Computed properties of ZrFe2In5 (I4/mmm)

This crystal was built from ZrNi2Al5 (I4/mmm) by replacing Al by In, then replacing Ni by Fe.

How was it computed?
Structure relaxed by PBEsol in the program VASP. Also run on that structure: r2SCAN (GPAW) and rMS-RPBEl (VASP). Relaxed separately: the machine-learned potential PET-OMat-S.

Computing times, on virtual CPUs of a shared Intel Xeon server
Method | k-points | One run
PBEsol (VASP) | 9×9×9 | not given
r2SCAN (GPAW) | 9×9×9 | 39 min on 8 CPUs
rMS-RPBEl (VASP) | 9×9×9 | not given
PET-OMat-S | n/a | under 1 s on 1 CPU
PBEsol+DMFT (w2dynamics) | 8×8×8 | not given
One run is the wall time to compute the 8-atom cell from scratch, at fixed geometry with those k-points, plus any analysis of its bands, orbitals and charges, which differs between methods. DMFT's k-points and times are for primitive cells, which can have fewer atoms, and one run covers its bands and all the iterations of its loop.

A machine-learned potential finds that this structure, once disturbed, distorts and gains at least 12 meV per atom. rMS-RPBEl is a regularised meta-GGA “made simple”, meant for molecules on metals. The density of states is a broadened average over interpolated bands, and can be 20% or more from the value at the Fermi level itself. Bulk ZrFe2In5 was computed with parallel spins. At its relaxed geometry under PBEsol, one antiparallel start ends about 70 meV per magnetic atom higher, and no other order was tried.

Where are the atoms?
The crystal is tetragonal, I4/mmm (No. 139), with a = 4.261 Å, c = 16.380 Å. Its sites are In 2b (0, 0, 1/2), 8g (0, 1/2, 0.1441); Fe 4e (0, 0, 0.2450); Zr 2a (0, 0, 0).

What is known of its stability?
At 0 K, PET-OMat-S finds it unstable, with imaginary vibration at the zone centre (down to 25i cm⁻¹).

What does the calculation predict?
Property | PBEsol | PET-OMat-S | r2SCAN | rMS-RPBEl
Formation energy (eV/atom) | −0.001 | 0.055 | n/a | n/a
Spin moment per atom (μB) | 0.53 | n/a | 0.62 | 0.59
Volume per atom (Å³) | 18.59 | 19.70 | n/a | n/a
Density of states at E_F (states/eV per atom) | 0.94 | n/a | 0.50 | 0.61

It has no band gap in PBEsol, and the states at the Fermi level are mainly Fe d. Dynamical mean-field theory (PBEsol+DMFT in w2dynamics; U = 6.6 eV and J = 0.82 eV on Fe d) describes the paramagnet at 600 K. Such results depend on U and J. The paramagnet is a metal whose quasiparticles are damped, so its mass enhancement is rough. It has a mass enhancement of 4.1 and unscreened d moments of up to 1.9 μB.